Relaxed structures: CsMgTlF4

In CsMgTlF4, a fraction x of the Mg atoms was replaced by Zn. Every composition used one cell of 14 atoms with 2 of these sites, and the atoms and the lattice relaxed.

CsMgTlF4 (I4mm), relaxed in HSE06 (VASP):
{"group": "I4mm", "cell": {"a": 4.108, "c": 15.13}, "sites": [["Cs", "2a", 0, 0, 0.0004], ["F", "2a", 0, 0, 0.5335], ["F", "2a", 0, 0, 0.7932], ["F", "4b", 0, 0.5, 0.1656], ["Mg", "2a", 0, 0, 0.6622], ["Tl", "2a", 0, 0, 0.2927]]}

CsMgTlF4 (I4mm), relaxed in PBEsol (GPAW):
{"group": "I4mm", "cell": {"a": 4.073, "c": 14.782}, "sites": [["Cs", "2a", 0, 0, 0.9993], ["F", "2a", 0, 0, 0.5298], ["F", "2a", 0, 0, 0.7969], ["F", "4b", 0, 0.5, 0.1657], ["Mg", "2a", 0, 0, 0.6622], ["Tl", "2a", 0, 0, 0.2937]]}

CsMgTlF4 (I4mm), relaxed in GAM (VASP):
{"group": "I4mm", "cell": {"a": 4.167, "c": 15.251}, "sites": [["Cs", "2a", 0, 0, 0], ["F", "2a", 0, 0, 0.5331], ["F", "2a", 0, 0, 0.7937], ["F", "4b", 0, 0.5, 0.1654], ["Mg", "2a", 0, 0, 0.662], ["Tl", "2a", 0, 0, 0.2937]]}

CsMgTlF4 (I4mm), relaxed in LDA (SIESTA):
{"group": "I4mm", "cell": {"a": 3.999, "c": 14.087}, "sites": [["Cs", "2a", 0, 0, 0.0019], ["F", "2a", 0, 0, 0.5224], ["F", "2a", 0, 0, 0.8002], ["F", "4b", 0, 0.5, 0.1643], ["Mg", "2a", 0, 0, 0.6606], ["Tl", "2a", 0, 0, 0.2996]]}

Cs2MgZnTl2F8 (Amm2), relaxed in PBEsol (GPAW):
{"group": "Amm2", "cell": {"a": 5.832, "b": 5.832, "c": 14.602}, "sites": [["Cs", "2a", 0, 0, 0.0018], ["Cs", "2b", 0.5, 0, 0.501], ["F", "2a", 0, 0, 0.5276], ["F", "2a", 0, 0, 0.7979], ["F", "2b", 0.5, 0, 0.028], ["F", "2b", 0.5, 0, 0.2983], ["F", "8f", 0.2535, 0.2461, 0.1657], ["Mg", "2b", 0.5, 0, 0.1623], ["Tl", "2a", 0, 0, 0.2922], ["Tl", "2b", 0.5, 0, 0.7928], ["Zn", "2a", 0, 0, 0.6618]]}

Cs2MgZnTl2F8 (Amm2), relaxed in r2SCAN (VASP):
{"group": "Amm2", "cell": {"a": 5.831, "b": 5.832, "c": 14.734}, "sites": [["Cs", "2a", 0, 0, 0.0007], ["Cs", "2b", 0.5, 0, 0.4997], ["F", "2a", 0, 0, 0.529], ["F", "2a", 0, 0, 0.7965], ["F", "2b", 0.5, 0, 0.0304], ["F", "2b", 0.5, 0, 0.296], ["F", "8f", 0.2545, 0.2453, 0.166], ["Mg", "2b", 0.5, 0, 0.1623], ["Tl", "2a", 0, 0, 0.2931], ["Tl", "2b", 0.5, 0, 0.7934], ["Zn", "2a", 0, 0, 0.6617]]}

Cs2MgZnTl2F8 (Amm2), relaxed in GAM (VASP):
{"group": "Amm2", "cell": {"a": 5.985, "b": 5.985, "c": 15.037}, "sites": [["Cs", "2a", 0, 0, 0.9979], ["Cs", "2b", 0.5, 0, 0.499], ["F", "2a", 0, 0, 0.2034], ["F", "2a", 0, 0, 0.4712], ["F", "2b", 0.5, 0, 0.7044], ["F", "2b", 0.5, 0, 0.9693], ["F", "8f", 0.255, 0.2447, 0.8346], ["Mg", "2b", 0.5, 0, 0.838], ["Tl", "2a", 0, 0, 0.7069], ["Tl", "2b", 0.5, 0, 0.2067], ["Zn", "2a", 0, 0, 0.3383]]}

Cs2MgZnTl2F8 (Amm2), relaxed in LDA (SIESTA):
{"group": "Amm2", "cell": {"a": 5.703, "b": 5.702, "c": 13.953}, "sites": [["Cs", "2a", 0, 0, 0.9962], ["Cs", "2b", 0.5, 0, 0.4965], ["F", "2a", 0, 0, 0.1988], ["F", "2a", 0, 0, 0.4803], ["F", "2b", 0.5, 0, 0.6986], ["F", "2b", 0.5, 0, 0.9791], ["F", "8f", 0.2528, 0.2469, 0.8356], ["Mg", "2b", 0.5, 0, 0.8393], ["Tl", "2a", 0, 0, 0.7014], ["Tl", "2b", 0.5, 0, 0.2007], ["Zn", "2a", 0, 0, 0.3402]]}

CsZnTlF4 (Fmm2), relaxed in HSE06 (VASP):
{"group": "Fmm2", "cell": {"a": 5.976, "b": 5.978, "c": 14.805}, "sites": [["Cs", "4a", 0, 0, 0.9965], ["F", "4a", 0, 0, 0.2031], ["F", "4a", 0, 0, 0.4712], ["F", "8b", 0.25, 0.25, 0.3343], ["Tl", "4a", 0, 0, 0.7095], ["Zn", "4a", 0, 0, 0.3379]]}

CsZnTlF4 (Fmm2), relaxed in PBEsol (GPAW):
{"group": "Fmm2", "cell": {"a": 5.902, "b": 5.902, "c": 14.456}, "sites": [["Cs", "4a", 0, 0, 0.9966], ["F", "4a", 0, 0, 0.2009], ["F", "4a", 0, 0, 0.4738], ["F", "8b", 0.25, 0.25, 0.3342], ["Tl", "4a", 0, 0, 0.709], ["Zn", "4a", 0, 0, 0.3381]]}

CsZnTlF4 (Fmm2), relaxed in r2SCAN (VASP):
{"group": "Fmm2", "cell": {"a": 5.908, "b": 5.913, "c": 14.596}, "sites": [["Cs", "4a", 0, 0, 0.0021], ["F", "4a", 0, 0, 0.5275], ["F", "4a", 0, 0, 0.7979], ["F", "8b", 0.25, 0.25, 0.1659], ["Tl", "4a", 0, 0, 0.2918], ["Zn", "4a", 0, 0, 0.6621]]}

CsZnTlF4 (started in Fmm2), relaxed in GAM (VASP):
{"group": "I4mm", "cell": {"a": 4.294, "c": 14.898}, "sites": [["Cs", "2a", 0, 0, 0.0028], ["F", "2a", 0, 0, 0.5272], ["F", "2a", 0, 0, 0.798], ["F", "4b", 0, 0.5, 0.1656], ["Tl", "2a", 0, 0, 0.2924], ["Zn", "2a", 0, 0, 0.6618]]}

CsZnTlF4 (started in Fmm2), relaxed in LDA (SIESTA):
{"group": "I4mm", "cell": {"a": 4.067, "c": 13.82}, "sites": [["Cs", "2a", 0, 0, 0.0054], ["F", "2a", 0, 0, 0.5182], ["F", "2a", 0, 0, 0.8024], ["F", "4b", 0, 0.5, 0.1647], ["Tl", "2a", 0, 0, 0.2981], ["Zn", "2a", 0, 0, 0.6598]]}
